Computed properties of Ba2GaSn6 (Fm-3m)

The starting structure is a calculated one from the Alexandria database (agm005777640).

Method
We optimised the atoms and lattice with plane-wave r2SCAN in our DFT code, keeping the symmetry. For comparison we relaxed it with PBEsol (our DFT code) and the machine-learned potential PET-OMAD-S.

Computing times, on virtual CPUs of a shared Intel Xeon server
Method | k-points | One run
r2SCAN (our DFT code) | 6×6×6 | 78 s on 1 CPU
r2SCAN (VASP) | 6×6×6 | not given
PBEsol (our DFT code) | 6×6×6 | 56 s on 1 CPU
r2SCAN+SOC (our DFT code) | 6×6×6 | 62 s on 2 CPUs
HSE06 (our DFT code) | 6×6×6 | 62 s on 8 CPUs
HSEsol (our DFT code) | 6×6×6 | 54 s on 8 CPUs
PET-OMAD-S | n/a | under 1 s on 1 CPU
One run is the wall time to compute the 9-atom cell from scratch, at fixed geometry with those k-points, plus any analysis of its bands, orbitals and charges, which differs between methods.

The density of states is a broadened average over interpolated bands, and can be 20% or more from the value at the Fermi level itself.

Structure
The crystal is cubic (Fm-3m). Its primitive cell in extended XYZ format, in Å:
9
Lattice="0 5.1941 5.1941 5.1941 0 5.1941 5.1941 5.1941 0" pbc="T T T"
Ga 0 0 0
Sn 2.984 5.194 5.194
Sn 7.404 5.194 5.194
Sn 5.194 2.984 5.194
Sn 5.194 7.404 5.194
Sn 5.194 5.194 2.984
Sn 5.194 5.194 7.404
Ba 2.597 2.597 2.597
Ba 7.791 7.791 7.791

Properties
Property | Method and value
Formation energy (eV/atom) | r2SCAN gives −0.352, PBEsol gives −0.417, PET-OMAD-S gives −0.408
Volume per atom (Å³) | r2SCAN gives 31.14, PBEsol gives 29.42, PET-OMAD-S gives 29.76
Bulk modulus (GPa) | PBEsol gives 37
Density of states at E_F (states/eV per atom) | r2SCAN gives 0.38, PBEsol gives 0.45
Shear modulus (GPa) | PBEsol gives 9
Debye temperature from elasticity (K) | PBEsol gives 128
Highest phonon at Γ (cm⁻¹) | PBEsol gives 137, PET-OMAD-S gives 150

It has no band gap in r2SCAN, and the states at the Fermi level are mainly Sn p. It has none in HSE06 or HSEsol either. With 8×8×8 k-points in place of 6×6×6, r2SCAN gives a density of states at E_F of 0.43 states/eV per atom.

Stability
At 0 K, PBEsol finds no imaginary vibration at the zone centre, though PET-OMAD-S finds almost no stiffness against one strain.